Relaxed structures: Hf2Ti2SnS10

In a sheet of Hf2Ti2SnS10, one S atom in 30 (next to 1 Sn and 2 Ti) was replaced by Cl, As or Te. All runs used one cell of 45 atoms, in which the atoms and the in-plane lattice relaxed.

A sheet of Hf2Ti2SnS10, relaxed in r2SCAN:
45
Lattice="-10.7131 0 0 5.3566 -15.5503 0 0 0 15.969" pbc="T T F"
S -7.142 -8.311 6.536
S -3.571 -8.311 6.536
S 0 -8.311 6.536
S -8.928 -5.17 6.493
S -5.357 -5.17 6.493
S -1.786 -5.17 6.493
S -7.142 -2.141 6.486
S -3.571 -2.141 6.486
S 0 -2.141 6.486
S -3.571 -14.393 6.618
S 0 -14.393 6.618
S 3.571 -14.393 6.618
S -5.357 -11.519 6.704
S -1.786 -11.519 6.704
S 1.786 -11.519 6.704
Ti -8.928 -3.155 7.789
Ti -5.357 -3.155 7.789
Ti -1.786 -3.155 7.789
Hf -5.357 -9.368 7.973
Hf -1.786 -9.368 7.973
Hf 1.786 -9.368 7.973
Hf -7.142 -6.182 7.996
Hf -3.571 -6.182 7.996
Hf 0 -6.182 7.996
Sn -7.142 0 7.985
Sn -3.571 0 7.985
Sn 0 0 7.985
Ti -3.571 -12.395 8.18
Ti 0 -12.395 8.18
Ti 3.571 -12.395 8.18
S -7.142 -4.031 9.265
S -3.571 -4.031 9.265
S 0 -4.031 9.265
S -5.357 -7.239 9.433
S -1.786 -7.239 9.433
S 1.786 -7.239 9.433
S -8.928 -1.158 9.351
S -5.357 -1.158 9.351
S -1.786 -1.158 9.351
S -5.357 -13.41 9.484
S -1.786 -13.41 9.484
S 1.786 -13.41 9.484
S -3.571 -10.381 9.476
S 0 -10.381 9.476
S 3.571 -10.381 9.476

A sheet of Hf2Ti2SnS10, relaxed in PBEsol:
45
Lattice="-10.574 0 0 5.287 -15.3488 0 0 0 15.969" pbc="T T F"
S -7.049 -2.12 6.448
S -3.525 -2.12 6.448
S 0 -2.12 6.448
S -7.049 -8.211 6.527
S -3.525 -8.211 6.527
S 0 -8.211 6.527
S -5.287 -5.128 6.459
S -1.762 -5.128 6.459
S 1.762 -5.128 6.459
S -3.525 -14.162 6.628
S 0 -14.162 6.628
S 3.525 -14.162 6.628
S -5.287 -11.382 6.729
S -1.762 -11.382 6.729
S 1.762 -11.382 6.729
Ti -8.812 -3.133 7.741
Ti -5.287 -3.133 7.741
Ti -1.762 -3.133 7.741
Hf -5.287 -9.244 7.983
Hf -1.762 -9.244 7.983
Hf 1.762 -9.244 7.983
Hf -7.049 -6.104 7.986
Hf -3.525 -6.104 7.986
Hf 0 -6.104 7.986
Sn -7.049 0 7.985
Sn -3.525 0 7.985
Sn 0 0 7.985
Ti -3.525 -12.216 8.228
Ti 0 -12.216 8.228
Ti 3.525 -12.216 8.228
S -7.049 -3.967 9.24
S -3.525 -3.967 9.24
S 0 -3.967 9.24
S -8.812 -1.187 9.341
S -5.287 -1.187 9.341
S -1.762 -1.187 9.341
S -5.287 -7.137 9.442
S -1.762 -7.137 9.442
S 1.762 -7.137 9.442
S -5.287 -13.229 9.521
S -1.762 -13.229 9.521
S 1.762 -13.229 9.521
S -7.049 -10.221 9.51
S -3.525 -10.221 9.51
S 0 -10.221 9.51

A sheet of Hf2Ti2SnS10, relaxed in r2SCAN+rVV10:
45
Lattice="-10.6709 0 0 5.3354 -15.4807 0 0 0 15.969" pbc="T T F"
S -7.114 -8.272 6.531
S -3.557 -8.272 6.531
S 0 -8.272 6.531
S -8.892 -5.145 6.492
S -5.335 -5.145 6.492
S -1.778 -5.145 6.492
S -7.114 -2.131 6.486
S -3.557 -2.131 6.486
S 0 -2.131 6.486
S -3.557 -14.33 6.611
S 0 -14.33 6.611
S 3.557 -14.33 6.611
S -5.335 -11.467 6.694
S -1.778 -11.467 6.694
S 1.778 -11.467 6.694
Ti -8.892 -3.139 7.799
Ti -5.335 -3.139 7.799
Ti -1.778 -3.139 7.799
Hf -5.335 -9.325 7.974
Hf -1.778 -9.325 7.974
Hf 1.778 -9.325 7.974
Hf -7.114 -6.155 7.995
Hf -3.557 -6.155 7.995
Hf 0 -6.155 7.995
Sn -7.114 0 7.985
Sn -3.557 0 7.985
Sn 0 0 7.985
Ti -3.557 -12.341 8.17
Ti 0 -12.341 8.17
Ti 3.557 -12.341 8.17
S -7.114 -4.014 9.275
S -3.557 -4.014 9.275
S 0 -4.014 9.275
S -5.335 -7.208 9.438
S -1.778 -7.208 9.438
S 1.778 -7.208 9.438
S -8.892 -1.151 9.358
S -5.335 -1.151 9.358
S -1.778 -1.151 9.358
S -5.335 -13.349 9.483
S -1.778 -13.349 9.483
S 1.778 -13.349 9.483
S -3.557 -10.336 9.477
S 0 -10.336 9.477
S 3.557 -10.336 9.477

A sheet of Hf2Ti2SnS10, relaxed in HSE06:
45
Lattice="-10.6739 0 0 5.3369 -15.5053 0 0 0 15.969" pbc="T T F"
S -7.116 -8.281 6.53
S -3.558 -8.281 6.53
S 0 -8.281 6.53
S -8.895 -5.133 6.503
S -5.337 -5.133 6.503
S -1.779 -5.133 6.503
S -7.116 -2.136 6.5
S -3.558 -2.136 6.5
S 0 -2.136 6.5
S -3.558 -14.358 6.617
S 0 -14.358 6.617
S 3.558 -14.358 6.617
S -5.337 -11.498 6.691
S -1.779 -11.498 6.691
S 1.779 -11.498 6.691
Ti -8.895 -3.134 7.817
Ti -5.337 -3.134 7.817
Ti -1.779 -3.134 7.817
Hf -5.337 -9.345 7.971
Hf -1.779 -9.345 7.971
Hf 1.779 -9.345 7.971
Hf -7.116 -6.161 7.998
Hf -3.558 -6.161 7.998
Hf 0 -6.161 7.998
Sn -7.116 0 7.985
Sn -3.558 0 7.985
Sn 0 0 7.985
Ti -3.558 -12.371 8.152
Ti 0 -12.371 8.152
Ti 3.558 -12.371 8.152
S -7.116 -4.008 9.278
S -3.558 -4.008 9.278
S 0 -4.008 9.278
S -5.337 -7.225 9.439
S -1.779 -7.225 9.439
S 1.779 -7.225 9.439
S -8.895 -1.147 9.352
S -5.337 -1.147 9.352
S -1.779 -1.147 9.352
S -5.337 -13.369 9.469
S -1.779 -13.369 9.469
S 1.779 -13.369 9.469
S -3.558 -10.372 9.466
S 0 -10.372 9.466
S 3.558 -10.372 9.466

A sheet of Hf2Ti2SnS10, relaxed in HISS:
45
Lattice="-10.6685 0 0 5.3342 -15.4798 0 0 0 15.969" pbc="T T F"
S -7.112 -8.261 6.54
S -3.556 -8.261 6.54
S 0 -8.261 6.54
S -8.89 -5.104 6.533
S -5.334 -5.104 6.533
S -1.778 -5.104 6.533
S -7.112 -2.126 6.537
S -3.556 -2.126 6.537
S 0 -2.126 6.537
S -3.556 -14.359 6.619
S 0 -14.359 6.619
S 3.556 -14.359 6.619
S -5.334 -11.478 6.676
S -1.778 -11.478 6.676
S 1.778 -11.478 6.676
Ti -8.89 -3.113 7.862
Ti -5.334 -3.113 7.862
Ti -1.778 -3.113 7.862
Hf -5.334 -9.331 7.969
Hf -1.778 -9.331 7.969
Hf 1.778 -9.331 7.969
Hf -7.112 -6.149 8
Hf -3.556 -6.149 8
Hf 0 -6.149 8
Sn -7.112 0 7.985
Sn -3.556 0 7.985
Sn 0 0 7.985
Ti -3.556 -12.366 8.107
Ti 0 -12.366 8.107
Ti 3.556 -12.366 8.107
S -7.112 -4.002 9.293
S -3.556 -4.002 9.293
S 0 -4.002 9.293
S -8.89 -1.121 9.35
S -5.334 -1.121 9.35
S -1.778 -1.121 9.35
S -5.334 -13.354 9.432
S -1.778 -13.354 9.432
S 1.778 -13.354 9.432
S -3.556 -10.376 9.436
S 0 -10.376 9.436
S 3.556 -10.376 9.436
S -5.334 -7.219 9.429
S -1.778 -7.219 9.429
S 1.778 -7.219 9.429

Cl substituting for S (next to 1 Sn and 2 Ti) in a sheet of Hf2Ti2SnS10, 1 in 30, relaxed in r2SCAN:
45
Lattice="-10.7314 0 0 5.3657 -15.5696 0 0 0 15.969" pbc="T T F"
S -8.941 -5.173 6.534
S -5.366 -5.17 6.529
S -1.791 -5.173 6.534
S -7.153 -2.166 6.527
S -3.579 -2.166 6.527
S 0 -2.226 6.464
S -3.589 -14.399 6.608
S 0 -14.387 6.603
S 3.589 -14.399 6.608
S -1.758 -11.482 6.644
S 1.758 -11.482 6.644
S -7.162 -8.314 6.558
S -3.57 -8.314 6.558
S 0 -8.32 6.563
S -5.366 -11.52 6.668
Sn 0 -0.142 7.834
Ti -8.916 -3.169 7.894
Ti -5.366 -3.152 7.874
Ti -1.816 -3.169 7.894
Ti -3.451 -12.347 7.976
Ti 3.451 -12.347 7.976
Hf -5.366 -9.388 7.989
Hf -1.78 -9.326 8.035
Hf 1.78 -9.326 8.035
Hf -7.143 -6.191 8.006
Hf -3.588 -6.191 8.006
Hf 0 -6.161 8.008
Sn -7.145 -0.019 7.964
Sn -3.587 -0.019 7.964
Ti 0 -12.443 8.183
S -7.153 -4.058 9.328
S -3.579 -4.058 9.328
S 0 -4.053 9.329
S -8.969 -1.142 9.345
S -1.763 -1.142 9.345
Cl -5.366 -13.411 9.441
S -1.808 -13.409 9.426
S 1.808 -13.409 9.426
S -3.571 -10.44 9.443
S 3.571 -10.44 9.443
S -5.366 -1.159 9.376
S 0 -10.404 9.483
S -5.366 -7.266 9.451
S -1.791 -7.244 9.467
S 1.791 -7.244 9.467

Cl substituting for S (next to 1 Sn and 2 Ti) in a sheet of Hf2Ti2SnS10, 1 in 30, relaxed in PBEsol:
45
Lattice="-10.5892 0 0 5.2946 -15.3676 0 0 0 15.969" pbc="T T F"
S 0 -2.224 6.431
S -7.067 -8.211 6.548
S -3.522 -8.211 6.548
S -5.295 -5.127 6.501
S -1.766 -5.127 6.508
S 1.766 -5.127 6.508
S -7.059 -2.153 6.496
S -3.531 -2.153 6.496
S -3.536 -14.176 6.606
S 0 -14.155 6.609
S 3.536 -14.176 6.606
S 0 -8.215 6.553
S -5.295 -11.377 6.679
S -1.723 -11.336 6.661
S 1.723 -11.336 6.661
Ti -5.295 -3.134 7.832
Sn 0 -0.149 7.814
Ti -8.794 -3.146 7.861
Ti -1.795 -3.146 7.861
Ti -3.408 -12.169 8.012
Ti 3.408 -12.169 8.012
Hf -5.295 -9.262 7.999
Hf -1.755 -9.202 8.041
Hf 1.755 -9.202 8.041
Hf -7.05 -6.115 8.004
Hf -3.539 -6.115 8.004
Hf 0 -6.082 8.008
Sn -7.048 -0.018 7.962
Sn -3.541 -0.018 7.962
Ti 0 -12.253 8.224
S -7.054 -3.997 9.315
S -3.535 -3.997 9.315
S 0 -3.99 9.319
S -8.852 -1.163 9.338
S -1.737 -1.163 9.338
Cl -5.295 -13.223 9.445
S -5.295 -1.185 9.37
S -1.79 -13.223 9.455
S 1.79 -13.223 9.455
S -3.524 -10.287 9.474
S 3.524 -10.287 9.474
S 0 -10.245 9.518
S -5.295 -7.168 9.466
S -1.769 -7.144 9.484
S 1.768 -7.144 9.484

Cl substituting for S (next to 1 Sn and 2 Ti) in a sheet of Hf2Ti2SnS10, 1 in 30, relaxed in r2SCAN+rVV10:
45
Lattice="-10.6883 0 0 5.3441 -15.5028 0 0 0 15.969" pbc="T T F"
S -8.905 -5.151 6.534
S -1.784 -5.151 6.534
S -5.344 -5.147 6.53
S -7.124 -2.157 6.527
S -3.564 -2.157 6.527
S 0 -2.221 6.463
S -3.574 -14.34 6.599
S 0 -14.328 6.595
S 3.574 -14.34 6.599
S -1.749 -11.432 6.634
S 1.749 -11.432 6.634
S -7.133 -8.276 6.553
S -3.555 -8.276 6.553
S 0 -8.281 6.557
S -5.344 -11.47 6.657
Sn 0 -0.141 7.832
Ti -8.88 -3.154 7.901
Ti -1.808 -3.154 7.901
Ti -5.344 -3.139 7.882
Ti -3.44 -12.295 7.97
Ti 3.44 -12.295 7.97
Hf -5.344 -9.346 7.987
Hf -1.773 -9.287 8.032
Hf 1.773 -9.287 8.032
Hf -7.115 -6.165 8.01
Hf -3.573 -6.165 8.01
Hf 0 -6.136 8.012
Sn -7.116 -0.018 7.965
Sn -3.572 -0.018 7.965
Ti 0 -12.386 8.172
S -7.124 -4.04 9.338
S -3.564 -4.04 9.338
S 0 -4.035 9.339
Cl -5.344 -13.353 9.436
S -1.803 -13.352 9.425
S 1.803 -13.352 9.425
S -3.558 -10.397 9.444
S 3.558 -10.397 9.444
S -5.344 -1.151 9.384
S -8.934 -1.133 9.352
S -1.755 -1.133 9.352
S 0 -10.36 9.484
S -5.344 -7.239 9.458
S -1.784 -7.216 9.474
S 1.784 -7.216 9.474

Cl substituting for S (next to 1 Sn and 2 Ti) in a sheet of Hf2Ti2SnS10, 1 in 30, relaxed in HSE06:
45
Lattice="-10.6861 0 0 5.3431 -15.5447 0 0 0 15.969" pbc="T T F"
S -7.132 -8.293 6.547
S -3.554 -8.293 6.547
S -8.901 -5.146 6.539
S -5.343 -5.143 6.538
S -1.785 -5.146 6.539
S -7.121 -2.168 6.541
S -3.565 -2.168 6.541
S 0 -2.241 6.471
S -3.575 -14.378 6.617
S 0 -14.36 6.605
S 3.575 -14.378 6.617
S -1.761 -11.472 6.635
S 1.761 -11.472 6.635
S 0 -8.297 6.554
S -5.343 -11.515 6.658
Sn 0 -0.162 7.812
Ti -8.87 -3.165 7.912
Ti -1.816 -3.165 7.912
Ti -5.343 -3.139 7.888
Ti -3.438 -12.328 7.98
Ti 3.438 -12.328 7.98
Hf -5.343 -9.378 7.973
Hf -1.771 -9.312 8.025
Hf 1.771 -9.312 8.025
Hf -7.113 -6.182 8.01
Hf -3.573 -6.182 8.01
Hf 0 -6.145 8.017
Sn -7.113 -0.019 7.967
Sn -3.573 -0.019 7.967
Ti 0 -12.43 8.158
S -7.126 -4.046 9.341
S -3.56 -4.046 9.341
S 0 -4.034 9.338
S -8.935 -1.136 9.337
S -1.751 -1.136 9.337
Cl -5.343 -13.369 9.433
S -1.796 -13.38 9.416
S 1.796 -13.38 9.416
S -3.556 -10.435 9.438
S 3.556 -10.435 9.438
S -5.343 -1.163 9.376
S 0 -10.403 9.469
S -5.343 -7.264 9.454
S -1.783 -7.239 9.473
S 1.783 -7.239 9.473

As substituting for S (next to 1 Sn and 2 Ti) in a sheet of Hf2Ti2SnS10, 1 in 30, relaxed in r2SCAN:
45
Lattice="-10.6528 0 0 5.3264 -15.6268 0 0 0 15.969" pbc="T T F"
S -8.869 -5.217 6.447
S -1.784 -5.217 6.447
S -7.108 -8.358 6.498
S -3.544 -8.358 6.498
S 0 -8.367 6.505
S -5.326 -5.178 6.474
S 0 -2.204 6.459
S -7.093 -2.147 6.503
S -3.559 -2.147 6.503
S 0 -14.475 6.643
S -5.326 -11.57 6.61
S -3.643 -14.532 6.721
S 3.643 -14.532 6.721
S -1.716 -11.56 6.658
S 1.716 -11.56 6.658
Ti -8.942 -3.145 7.71
Ti -1.711 -3.145 7.71
Hf 0 -6.209 7.931
Ti -5.326 -3.207 7.865
Ti -3.51 -12.425 7.954
Ti 3.51 -12.425 7.954
Hf -5.326 -9.376 7.954
Hf -1.783 -9.38 7.975
Hf 1.783 -9.38 7.975
Hf -7.105 -6.194 7.961
Hf -3.548 -6.194 7.961
Sn -7.108 -0.035 8.012
Sn -3.545 -0.035 8.012
Ti 0 -12.481 8.198
Sn -5.326 -15.371 8.532
S 0 -4.081 9.229
S -7.105 -4.092 9.26
S -3.548 -4.092 9.26
S -3.559 -10.464 9.411
S 3.559 -10.464 9.411
S -5.326 -7.299 9.398
S -1.771 -7.28 9.405
S 1.771 -7.28 9.405
S -8.847 -1.264 9.391
S -1.805 -1.264 9.391
S -5.326 -1.175 9.385
S -1.824 -13.489 9.477
S 1.824 -13.489 9.477
S 0 -10.443 9.457
As -5.326 -13.19 9.896

As substituting for S (next to 1 Sn and 2 Ti) in a sheet of Hf2Ti2SnS10, 1 in 30, relaxed in PBEsol:
45
Lattice="-10.5047 0 0 5.2523 -15.4146 0 0 0 15.969" pbc="T T F"
S -1.754 -5.164 6.435
S 1.754 -5.164 6.435
S 0 -8.256 6.506
S -7.017 -8.242 6.487
S -3.488 -8.242 6.487
S -5.252 -5.128 6.452
S 0 -2.151 6.464
S -6.995 -2.135 6.479
S -3.51 -2.135 6.479
S 0 -14.245 6.631
S -5.252 -11.396 6.57
S -1.674 -11.395 6.647
S 1.674 -11.395 6.647
S -3.639 -14.338 6.739
S 3.639 -14.338 6.739
Ti -8.817 -3.117 7.695
Ti -1.688 -3.117 7.695
Ti -5.252 -3.182 7.834
Ti -3.455 -12.244 7.905
Ti 3.455 -12.244 7.905
Hf -5.252 -9.244 7.947
Hf 0 -6.129 7.944
Hf -1.76 -9.255 7.988
Hf 1.76 -9.255 7.988
Hf -7.008 -6.114 7.963
Hf -3.497 -6.114 7.963
Sn -7.01 -0.036 8.004
Sn -3.495 -0.036 8.004
Ti 0 -12.308 8.228
Sn -5.252 -15.144 8.649
S 0 -4.017 9.234
S -7.006 -4.027 9.258
S -3.498 -4.027 9.258
S -3.524 -10.34 9.422
S 3.524 -10.34 9.422
S -5.252 -7.204 9.413
S -1.751 -7.184 9.431
S 1.751 -7.184 9.431
S -8.702 -1.298 9.41
S -1.803 -1.298 9.41
S -5.252 -1.191 9.378
S -1.815 -13.289 9.476
S 1.815 -13.289 9.476
S 0 -10.289 9.485
As -5.252 -12.883 9.892

As substituting for S (next to 1 Sn and 2 Ti) in a sheet of Hf2Ti2SnS10, 1 in 30, relaxed in r2SCAN+rVV10:
45
Lattice="-10.608 0 0 5.304 -15.5528 0 0 0 15.969" pbc="T T F"
S -8.833 -5.188 6.444
S -1.775 -5.188 6.444
S -7.078 -8.319 6.494
S -3.53 -8.319 6.494
S 0 -8.328 6.501
S -5.304 -5.154 6.467
S 0 -2.166 6.475
S -7.063 -2.135 6.497
S -3.545 -2.135 6.497
S 0 -14.406 6.638
S -5.304 -11.515 6.607
S -3.622 -14.466 6.704
S 3.622 -14.466 6.704
S -1.711 -11.507 6.654
S 1.711 -11.507 6.654
Ti -8.9 -3.129 7.72
Ti -1.708 -3.129 7.72
Hf 0 -6.18 7.931
Ti -5.304 -3.186 7.861
Ti -3.501 -12.373 7.96
Ti 3.501 -12.373 7.96
Hf -5.304 -9.332 7.958
Hf -1.776 -9.337 7.976
Hf 1.776 -9.337 7.976
Hf -7.075 -6.165 7.958
Hf -3.533 -6.165 7.958
Sn -7.078 -0.033 8.014
Sn -3.53 -0.033 8.014
Ti 0 -12.42 8.188
Sn -5.304 -15.314 8.501
S 0 -4.062 9.237
S -7.076 -4.069 9.264
S -3.532 -4.069 9.264
S -3.544 -10.415 9.418
S 3.544 -10.415 9.418
S -5.304 -7.261 9.404
S -1.764 -7.245 9.41
S 1.764 -7.245 9.41
S -8.806 -1.257 9.402
S -1.802 -1.257 9.402
S -5.304 -1.171 9.39
S -1.819 -13.427 9.483
S 1.819 -13.427 9.483
S 0 -10.395 9.462
As -5.304 -13.142 9.886

As substituting for S (next to 1 Sn and 2 Ti) in a sheet of Hf2Ti2SnS10, 1 in 30, relaxed in HSE06:
45
Lattice="-10.62 0 0 5.31 -15.5845 0 0 0 15.969" pbc="T T F"
S -7.092 -8.33 6.493
S -3.528 -8.33 6.493
S 0 -8.343 6.502
S -8.843 -5.188 6.452
S -1.777 -5.188 6.452
S -5.31 -5.146 6.476
S 0 -2.2 6.475
S -7.075 -2.14 6.502
S -3.545 -2.14 6.502
S -5.31 -11.552 6.601
S -3.643 -14.499 6.733
S 3.643 -14.499 6.733
S 0 -14.432 6.652
S -1.703 -11.538 6.653
S 1.703 -11.538 6.653
Ti -8.918 -3.135 7.728
Ti -1.702 -3.135 7.728
Ti -3.492 -12.395 7.944
Ti 3.492 -12.395 7.944
Hf -5.31 -9.356 7.937
Hf 0 -6.195 7.932
Ti -5.31 -3.185 7.864
Hf -1.775 -9.362 7.977
Hf 1.775 -9.362 7.977
Hf -7.083 -6.174 7.964
Hf -3.537 -6.174 7.964
Sn -7.091 -0.04 7.999
Sn -3.529 -0.04 7.999
Ti 0 -12.462 8.198
Sn -5.31 -15.338 8.549
S 0 -4.059 9.234
S -7.082 -4.061 9.259
S -3.538 -4.061 9.259
S -3.554 -10.453 9.404
S 3.554 -10.453 9.404
S -5.31 -7.285 9.4
S -1.766 -7.262 9.413
S 1.766 -7.262 9.413
S -8.814 -1.259 9.393
S -1.806 -1.259 9.393
S -5.31 -1.162 9.37
S -1.835 -13.446 9.461
S 1.835 -13.446 9.461
S 0 -10.432 9.46
As -5.31 -13.147 9.901

Te substituting for S (next to 1 Sn and 2 Ti) in a sheet of Hf2Ti2SnS10, 1 in 30, relaxed in r2SCAN:
45
Lattice="-10.7574 0 0 5.3787 -15.5982 0 0 0 15.969" pbc="T T F"
S -5.379 -5.174 6.446
S -7.166 -8.347 6.491
S -3.592 -8.347 6.491
S 0 -8.325 6.494
S -8.962 -5.172 6.452
S -1.796 -5.172 6.452
S -7.171 -2.149 6.48
S -3.587 -2.149 6.48
S 0 -2.09 6.544
S 0 -14.442 6.624
S -3.63 -14.464 6.717
S 3.63 -14.464 6.717
S -5.379 -11.614 6.744
S -1.764 -11.538 6.683
S 1.764 -11.538 6.683
Ti -8.977 -3.157 7.762
Ti -5.379 -3.196 7.8
Ti -1.78 -3.157 7.762
Hf -5.379 -9.391 7.946
Hf -1.79 -9.367 7.945
Hf 1.79 -9.367 7.945
Hf -7.17 -6.202 7.932
Hf -3.587 -6.202 7.932
Hf 0 -6.192 7.935
Sn -7.165 -0.031 7.978
Sn -3.593 -0.031 7.978
Ti -3.484 -12.394 8.096
Ti 3.484 -12.394 8.096
Sn -5.379 -15.582 8.236
Ti 0 -12.448 8.218
S -7.159 -4.077 9.235
S -3.598 -4.077 9.235
S 0 -4.065 9.233
S -5.379 -1.176 9.346
S -3.571 -10.376 9.434
S 0 -10.382 9.443
S 3.571 -10.376 9.434
S -5.379 -7.26 9.374
S -1.795 -7.243 9.38
S 1.795 -7.243 9.38
S -8.9 -1.247 9.396
S -1.858 -1.247 9.396
S -1.759 -13.453 9.478
S 1.759 -13.453 9.478
Te -5.379 -13.388 10

Te substituting for S (next to 1 Sn and 2 Ti) in a sheet of Hf2Ti2SnS10, 1 in 30, relaxed in PBEsol:
45
Lattice="-10.6121 0 0 5.3061 -15.4027 0 0 0 15.969" pbc="T T F"
S -8.84 -5.136 6.417
S -5.306 -5.132 6.411
S -1.772 -5.136 6.417
S -7.072 -2.138 6.439
S -3.54 -2.138 6.439
S -7.071 -8.249 6.479
S -3.541 -8.249 6.479
S 0 -8.229 6.485
S 0 -2.058 6.517
S 0 -14.209 6.62
S -3.615 -14.26 6.748
S 3.615 -14.26 6.748
S -1.733 -11.399 6.702
S 1.733 -11.399 6.702
S -5.306 -11.487 6.762
Ti -8.87 -3.129 7.699
Ti -1.742 -3.129 7.699
Ti -5.306 -3.185 7.766
Hf -5.306 -9.268 7.945
Hf -7.074 -6.126 7.925
Hf -3.538 -6.126 7.925
Hf 0 -6.117 7.926
Hf -1.766 -9.244 7.958
Hf 1.766 -9.244 7.958
Sn -7.069 -0.041 7.956
Sn -3.543 -0.041 7.956
Ti -3.426 -12.215 8.125
Ti 3.426 -12.215 8.125
Sn -5.306 -15.353 8.341
Ti 0 -12.277 8.262
S -7.065 -4.015 9.212
S -3.547 -4.015 9.212
S 0 -4.003 9.207
S -5.306 -1.195 9.326
S -5.306 -7.166 9.382
S -1.772 -7.144 9.394
S 1.772 -7.144 9.394
S -8.765 -1.288 9.394
S -1.847 -1.288 9.394
S -1.742 -13.289 9.501
S 1.742 -13.289 9.501
S -7.084 -10.227 9.464
S -3.528 -10.227 9.464
S 0 -10.23 9.476
Te -5.306 -13.152 10.055

Te substituting for S (next to 1 Sn and 2 Ti) in a sheet of Hf2Ti2SnS10, 1 in 30, relaxed in r2SCAN+rVV10:
45
Lattice="-10.7152 0 0 5.3576 -15.5307 0 0 0 15.969" pbc="T T F"
S -5.358 -5.151 6.444
S -7.137 -8.31 6.486
S -3.578 -8.31 6.486
S 0 -8.288 6.489
S -8.927 -5.148 6.452
S -1.788 -5.148 6.452
S -7.143 -2.139 6.48
S -3.573 -2.139 6.48
S 0 -2.079 6.544
S 0 -14.38 6.618
S -3.615 -14.402 6.706
S 3.615 -14.402 6.706
S -5.358 -11.563 6.735
S -1.758 -11.489 6.675
S 1.758 -11.489 6.675
Ti -5.358 -3.177 7.803
Ti -8.939 -3.143 7.773
Ti -1.777 -3.143 7.773
Hf -5.358 -9.35 7.947
Hf -1.783 -9.328 7.944
Hf 1.783 -9.328 7.944
Hf -7.142 -6.176 7.932
Hf -3.573 -6.176 7.932
Hf 0 -6.166 7.939
Sn -7.137 -0.028 7.981
Sn -3.578 -0.028 7.981
Ti -3.474 -12.344 8.092
Ti 3.474 -12.344 8.092
Sn -5.358 -15.521 8.222
Ti 0 -12.393 8.207
S -7.131 -4.059 9.243
S -3.585 -4.059 9.243
S 0 -4.046 9.244
S -3.557 -10.332 9.437
S 0 -10.339 9.445
S 3.557 -10.332 9.437
S -5.358 -7.229 9.38
S -1.788 -7.214 9.386
S 1.788 -7.214 9.386
S -8.865 -1.238 9.403
S -5.358 -1.17 9.353
S -1.85 -1.238 9.403
S -1.753 -13.396 9.48
S 1.753 -13.396 9.48
Te -5.358 -13.333 9.992

Te substituting for S (next to 1 Sn and 2 Ti) in a sheet of Hf2Ti2SnS10, 1 in 30, relaxed in HSE06:
45
Lattice="-10.7172 0 0 5.3586 -15.5571 0 0 0 15.969" pbc="T T F"
S -7.14 -8.318 6.484
S -3.577 -8.318 6.484
S 0 -8.297 6.486
S -8.929 -5.137 6.463
S -5.359 -5.14 6.453
S -1.788 -5.137 6.463
S -7.146 -2.144 6.491
S -3.572 -2.144 6.491
S 0 -14.41 6.622
S 0 -2.086 6.56
S -3.615 -14.43 6.717
S 3.615 -14.43 6.717
S -5.359 -11.597 6.737
S -1.761 -11.521 6.671
S 1.761 -11.521 6.671
Ti -5.359 -3.171 7.812
Ti -8.939 -3.141 7.796
Ti -1.778 -3.141 7.796
Hf -5.359 -9.375 7.936
Hf -1.782 -9.347 7.941
Hf 1.782 -9.347 7.941
Hf -7.143 -6.183 7.935
Hf -3.574 -6.183 7.935
Hf 0 -6.171 7.939
Sn -7.14 -0.028 7.977
Sn -3.577 -0.028 7.977
Ti -3.471 -12.374 8.095
Ti 3.471 -12.374 8.095
Sn 5.359 -15.555 8.22
Ti 0 -12.422 8.177
S -7.13 -4.053 9.245
S -3.587 -4.053 9.245
S 0 -4.043 9.249
S -5.359 -1.165 9.341
S -3.558 -10.366 9.428
S 0 -10.376 9.432
S 3.558 -10.366 9.428
S -5.359 -7.247 9.378
S -1.788 -7.23 9.386
S 1.788 -7.23 9.386
S -8.865 -1.235 9.398
S -1.852 -1.235 9.398
S -1.748 -13.413 9.469
S 1.748 -13.413 9.469
Te -5.359 -13.361 9.974

Te substituting for S (next to 1 Sn and 2 Ti) in a sheet of Hf2Ti2SnS10, 1 in 30, relaxed in HISS:
45
Lattice="-10.7114 0 0 5.3557 -15.5303 0 0 0 15.969" pbc="T T F"
S -7.136 -8.299 6.493
S -3.575 -8.299 6.493
S 0 -8.276 6.495
S -8.925 -5.105 6.492
S -5.356 -5.11 6.481
S -1.787 -5.105 6.492
S -7.142 -2.131 6.528
S -3.569 -2.131 6.528
S 0 -14.409 6.628
S 0 -2.082 6.589
S -3.604 -14.422 6.714
S 3.604 -14.422 6.714
S -5.356 -11.578 6.732
S -1.762 -11.503 6.659
S 1.762 -11.503 6.659
Ti -8.925 -3.125 7.848
Ti -5.356 -3.143 7.845
Ti -1.786 -3.125 7.848
Hf -5.356 -9.363 7.934
Hf -1.78 -9.335 7.936
Hf 1.78 -9.335 7.936
Hf -7.139 -6.172 7.934
Hf -3.573 -6.172 7.934
Hf 0 -6.158 7.942
Sn -7.137 -0.021 7.983
Sn -3.575 -0.021 7.983
Ti -3.476 -12.371 8.077
Ti 0 -12.41 8.121
Ti 3.476 -12.371 8.077
Sn 0 -0.018 8.174
S -7.125 -4.046 9.257
S -3.586 -4.046 9.257
S 0 -4.035 9.264
S -5.356 -1.141 9.338
S -1.744 -13.394 9.438
S 1.744 -13.394 9.438
S -3.554 -10.363 9.404
S 0 -10.379 9.402
S 3.554 -10.363 9.404
S -5.356 -7.239 9.367
S -1.787 -7.224 9.374
S 1.787 -7.224 9.374
S -8.864 -1.205 9.392
S -1.847 -1.205 9.392
Te -5.356 -13.363 9.929
